Relaxed structures: MgCdZnTe3

Films of MgCdZnTe3 were cut with (010) or (100) faces. Each has the bulk's composition, and bare surfaces. Indices refer to the conventional cell of the ordered crystal (Imm2). On the tetragonal axes of the simpler crystal in which Mg and Zn aren't told apart, (010) is of the type {100} and (100) is of the type {100}. The in-plane lattice was held at the bulk's, and all atoms relaxed.

MgCdZnTe3 (Imm2), relaxed in HSE06:
{"group": "Imm2", "cell": {"a": 4.506, "b": 4.513, "c": 19.262}, "sites": [["Cd", "2b", 0, 0.5, 0.003], ["Mg", "2b", 0, 0.5, 0.3297], ["Te", "2a", 0, 0, 0.0914], ["Te", "2a", 0, 0, 0.4143], ["Te", "2a", 0, 0, 0.7441], ["Zn", "2b", 0, 0.5, 0.6676]]}

The (010) surface of MgCdZnTe3 (Imm2), 8.9 Å film, relaxed in HSE06:
24
Lattice="4.5016 0 0 0 19.2902 0 0 0 19.6969" pbc="T T F"
Te 0 7.917 6.2
Te 0 1.884 6.3
Te 0 14.385 6.26
Cd 2.251 9.307 6.994
Zn 2.251 2.978 7.128
Mg 2.251 15.686 7.061
Zn 0 12.99 8.483
Cd 0 0.256 8.588
Mg 0 6.518 8.58
Te 2.251 11.497 8.704
Te 2.251 17.813 8.803
Te 2.251 4.864 8.935
Te 0 14.509 10.762
Te 0 8.168 10.893
Te 0 1.852 10.993
Cd 2.251 9.901 11.109
Mg 2.251 16.163 11.117
Zn 2.251 3.345 11.213
Mg 0 6.041 12.636
Zn 0 12.623 12.569
Cd 0 18.952 12.703
Te 2.251 4.74 13.437
Te 2.251 11.529 13.397
Te 2.251 17.562 13.497

The (010) surface of MgCdZnTe3 (Imm2), 8.9 Å film, relaxed in PBEsol:
24
Lattice="4.4585 0 0 0 19.1106 0 0 0 19.6969" pbc="T T F"
Te 0 7.854 6.195
Te 0 1.889 6.327
Te 0 14.21 6.26
Cd 2.229 9.207 7.053
Mg 2.229 15.493 7.147
Zn 2.229 2.944 7.195
Zn 0 12.862 8.476
Cd 0 0.279 8.597
Mg 0 6.477 8.58
Te 2.229 11.4 8.719
Te 2.229 17.677 8.818
Te 2.229 4.816 8.982
Te 0 14.371 10.715
Te 0 8.122 10.879
Te 0 1.845 10.978
Cd 2.229 9.834 11.1
Mg 2.229 16.033 11.117
Zn 2.229 3.307 11.221
Mg 0 5.937 12.549
Zn 0 12.499 12.502
Cd 0 18.762 12.643
Te 2.229 4.655 13.437
Te 2.229 11.445 13.37
Te 2.229 17.409 13.501

The (010) surface of MgCdZnTe3 (Imm2), 8.9 Å film, relaxed in r2SCAN:
24
Lattice="4.4936 0 0 0 19.2512 0 0 0 19.6969" pbc="T T F"
Te 0 7.893 6.198
Te 0 1.893 6.302
Te 0 14.345 6.26
Cd 2.247 9.276 7.016
Mg 2.247 15.65 7.066
Zn 2.247 2.96 7.15
Zn 0 12.971 8.484
Cd 0 0.276 8.599
Mg 0 6.502 8.583
Te 2.247 11.488 8.696
Te 2.247 17.784 8.804
Te 2.247 4.844 8.941
Te 0 14.47 10.756
Te 0 8.158 10.893
Te 0 1.863 11
Cd 2.247 9.901 11.098
Mg 2.247 16.128 11.114
Zn 2.247 3.346 11.213
Zn 0 12.585 12.547
Mg 0 6.024 12.631
Cd 0 18.902 12.681
Te 2.247 4.719 13.437
Te 2.247 11.519 13.395
Te 2.247 17.518 13.499

The (100) surface of MgCdZnTe3 (Imm2), 8.9 Å film, relaxed in HSE06:
24
Lattice="19.2902 0 0 0 4.5089 0 0 0 19.6811" pbc="T T F"
Te 17.66 0 6.189
Te 4.573 0 6.266
Te 11.444 0 6.299
Mg 16.369 2.254 7.009
Zn 3.477 2.254 7.073
Cd 10.041 2.254 7.062
Mg 6.19 0 8.518
Cd 19.164 0 8.543
Zn 12.771 0 8.57
Te 7.841 2.254 8.752
Te 14.272 2.254 8.792
Te 1.582 2.254 8.873
Te 11.227 0 10.808
Te 4.627 0 10.889
Te 17.486 0 10.929
Zn 3.126 2.254 11.111
Cd 9.519 2.254 11.138
Mg 15.835 2.254 11.163
Cd 0.396 0 12.619
Zn 13.122 0 12.608
Mg 6.724 0 12.672
Te 1.799 2.254 13.382
Te 14.218 2.254 13.415
Te 8.015 2.254 13.492

The (100) surface of MgCdZnTe3 (Imm2), 8.9 Å film, relaxed in PBEsol:
24
Lattice="19.1106 0 0 0 4.4687 0 0 0 19.6811" pbc="T T F"
Te 17.536 0 6.194
Te 4.498 0 6.26
Te 11.337 0 6.334
Zn 3.445 2.234 7.112
Cd 9.964 2.234 7.144
Mg 16.263 2.234 7.092
Mg 6.104 0 8.513
Cd 18.993 0 8.546
Zn 12.641 0 8.585
Te 7.761 2.234 8.791
Te 14.11 2.234 8.809
Te 1.567 2.234 8.892
Te 11.122 0 10.789
Te 4.554 0 10.872
Te 17.316 0 10.89
Zn 3.085 2.234 11.096
Cd 9.438 2.234 11.135
Mg 15.659 2.234 11.169
Cd 0.409 0 12.537
Mg 6.707 0 12.589
Zn 13 0 12.569
Te 1.782 2.234 13.347
Te 14.054 2.234 13.421
Te 7.981 2.234 13.487

The (100) surface of MgCdZnTe3 (Imm2), 8.9 Å film, relaxed in r2SCAN:
24
Lattice="19.2512 0 0 0 4.5029 0 0 0 19.6811" pbc="T T F"
Te 17.638 0 6.185
Te 4.529 0 6.272
Te 11.443 0 6.304
Mg 16.346 2.251 7.011
Zn 3.462 2.251 7.097
Cd 10.049 2.251 7.096
Mg 6.163 0 8.515
Zn 12.749 0 8.573
Cd 19.118 0 8.553
Te 7.817 2.251 8.743
Te 14.24 2.251 8.788
Te 1.579 2.251 8.891
Te 11.204 0 10.79
Te 4.614 0 10.893
Te 17.443 0 10.938
Zn 3.123 2.251 11.108
Cd 9.493 2.251 11.128
Mg 15.789 2.251 11.166
Cd 0.424 0 12.585
Zn 13.088 0 12.584
Mg 6.72 0 12.67
Te 1.817 2.251 13.377
Te 14.155 2.251 13.409
Te 8.013 2.251 13.496
